Crystal record: Gd3Sc8Ru4 (Fm-3m)

The starting structure is that of Sc11Ru4 (Fm-3m), with the Sc on one of its sites replaced by Gd.

VASP relaxed the atoms and the lattice in PBE+U, with PBE PAW potentials (Sc_sv, Ru_pv, Gd), a 520 eV cutoff, Gaussian smearing of 0.1 eV, U = 6 eV on Gd f and 4×4×4 k-points along the computed cell's own vectors. The spins are collinear and spin–orbit coupling is left out, so no moment has an orbital part. An atom's moment is the part within a sphere round it, so the atoms' moments needn't add up to the cell's. In a test, a search of spin orders like the one below ended with antiparallel spins for three in four known antiferromagnets, and with parallel ones for seven in eight ferromagnets.

Computing times, on virtual CPUs of a shared server
Method | k-points | Work | Runs | Total CPU time
PBE+U (VASP) | 4×4×4 | 1 cell of 30 atoms, relaxed | 4 | 35 h
A total includes any relaxation, mostly from another method's geometry, and further runs for band edges, spin states, other properties or references, whose cells and meshes can differ.

The PBE+U formation energy is against the pure elements, each relaxed by the same method, and has no fitted corrections. In a test on known compounds, such values lay typically 0.05 eV per atom from measured enthalpies, and over 0.18 in one case of ten. It doesn't show whether the crystal is stable against other compounds.

The crystal is cubic (Fm-3m). Its 30-atom cell in JSON:
{"lattice_angstrom": [[0.0, 6.8628, 6.8628], [6.8628, 0.0, 6.8628], [6.8628, 6.8628, 0.0]], "species": ["Sc", "Sc", "Sc", "Sc", "Sc", "Sc", "Sc", "Sc", "Sc", "Sc", "Sc", "Sc", "Sc", "Sc", "Sc", "Sc", "Ru", "Ru", "Ru", "Ru", "Ru", "Ru", "Ru", "Ru", "Gd", "Gd", "Gd", "Gd", "Gd", "Gd"], "fractional": [[0.6153, 0.6153, 0.154], [0.6153, 0.154, 0.6153], [0.154, 0.6153, 0.6153], [0.6153, 0.6153, 0.6153], [0.3847, 0.3847, 0.846], [0.3847, 0.846, 0.3847], [0.846, 0.3847, 0.3847], [0.3847, 0.3847, 0.3847], [0.8372, 0.8372, 0.4883], [0.8372, 0.4883, 0.8372], [0.4883, 0.8372, 0.8372], [0.8372, 0.8372, 0.8372], [0.1628, 0.1628, 0.5117], [0.1628, 0.5117, 0.1628], [0.5117, 0.1628, 0.1628], [0.1628, 0.1628, 0.1628], [0.0, 0.0, 0.0], [0.5, 0.5, 0.5], [0.0, 0.0, 0.5], [0.5, 0.0, 0.5], [0.0, 0.5, 0.5], [0.5, 0.5, 0.0], [0.0, 0.5, 0.0], [0.5, 0.0, 0.0], [0.7969, 0.7969, 0.2031], [0.2031, 0.7969, 0.2031], [0.7969, 0.2031, 0.2031], [0.2031, 0.2031, 0.7969], [0.7969, 0.2031, 0.7969], [0.2031, 0.7969, 0.7969]]}

Spin moments in μB, in the same order of atoms:
PBE+U: 0.02 0.02 0.02 0.02 0.02 0.02 0.02 0.02 0.06 0.06 0.06 0.06 0.06 0.06 0.06 0.06 −0.30 −0.06 −0.08 −0.08 −0.08 −0.08 −0.08 −0.08 6.99 6.99 6.99 6.99 6.99 6.99

Net spin moment of the 30-atom cell: PBE+U gives 44.82 μB
Formation energy: PBE+U gives −0.295 eV/atom
Volume: PBE+U gives 21.55 Å³ per atom

In PBE+U the state given has parallel spins, and no gap or one of under 0.1 eV. Its spins started with sizes of 7 μB on Gd. The crystal was first relaxed from a start with parallel spins, and two other patterns of signs were then tried at that geometry. The first state is the one given. The nearest other had antiparallel spins that don't cancel, with a net moment of 29.95 μB for this cell, and lay 7 meV per atom of Gd above it. So small a difference leaves the true order open. The relaxation kept the symmetry of the atoms and their starting spins. Any distortions of under 0.02 Å were then averaged out.